Computed properties of Ti3WCu2 (P4/mmm)

Ti3WCu2 was derived from Ti3WAl2 (P4/mmm) by replacing Al by Cu.

We optimised the atoms and lattice with plane-wave r2SCAN in our DFT code, keeping the symmetry. For comparison we relaxed it with the hybrid HSE06 (our DFT code).

Computing times, on virtual CPUs of a shared AMD EPYC server
Method | k-points | One run
r2SCAN (our DFT code) | 12×12×4 | 49 s on 1 CPU
r2SCAN+SOC (our DFT code) | 12×12×4 | 2 min on 1 CPU
HSE06 (our DFT code) | 10×10×3 | 71 s on 4 CPUs
HISS (our DFT code) | 10×10×3 | 97 s on 4 CPUs
One run is the wall time to compute the 6-atom cell from scratch, at fixed geometry with those k-points, plus any analysis of its bands, orbitals and charges, which differs between methods.

The plasma energy is the unscreened one, from the bands' slopes on the Fermi surface, which was sampled on a fine grid of its own, and not on the k-mesh. It is not the plasmon's energy, which is shifted by transitions between bands. Among metals that have been measured, Drude fits to optical data mostly come within 10% of such values for simple and noble metals. They are up to about 40% lower for transition metals and their compounds, and lower still for strongly correlated ones. The mean over directions is a root mean square. Spin-orbit coupling can matter with W: in tests on metals with 5d elements, it lowered the plasma energy by 5% typically and 17% at most. The product ρλ of resistivity and mean free path follows from the Fermi surface alone, which was sampled on a fine grid of its own, and not on the k-mesh. It assumes one mean free path λ for all electrons, and gives neither ρ nor λ by itself. The smaller it is, the less resistivity a thin film's or wire's surfaces add. As a guide to real films it is rough: among metals that have been measured, fits to resistivity against thickness match it for some, and are larger for most, at times tenfold. The mean over directions is a harmonic one, and can be far from the value in any one direction: here the values in the basal plane and along c differ by a factor of up to 1.7. Spin-orbit coupling can matter with W: in tests on W and Pt, it raised ρλ by 10 to 25%. HSE06 tends to make a metal's bands too wide and its moments too large, so a GGA is often nearer to measurement.

The crystal is tetragonal (P4/mmm). Its primitive cell in JSON:
{"lattice_angstrom": [[3.1536, 0.0, 0.0], [0.0, 3.1536, 0.0], [0.0, 0.0, 8.99]], "species": ["Cu", "Cu", "Ti", "Ti", "Ti", "W"], "fractional": [[0.5, 0.5, 0.1596], [0.5, 0.5, 0.8404], [0.0, 0.0, 0.0], [0.0, 0.0, 0.3339], [0.0, 0.0, 0.6661], [0.5, 0.5, 0.5]]}

Property | Method and value
Formation energy (eV/atom) | r2SCAN gives −0.040, HSE06 gives 0.031
Volume per atom (Å³) | r2SCAN gives 14.90, HSE06 gives 15.06
Drude plasma energy (mean over directions), in eV | r2SCAN gives 4.28
Resistivity times mean free path, ρλ (mean over directions), in 10⁻¹⁶ Ω m² | r2SCAN gives 8.7

It has no band gap in r2SCAN, and the states at the Fermi level are mainly Ti d. It has none in HSE06 or HISS either.

At 0 K, PBEsol in our DFT code finds an imaginary vibration in a supercell of 192 atoms, which may only come from too few k-points, though PBEsol in the program VASP finds no imaginary vibration at the zone centre.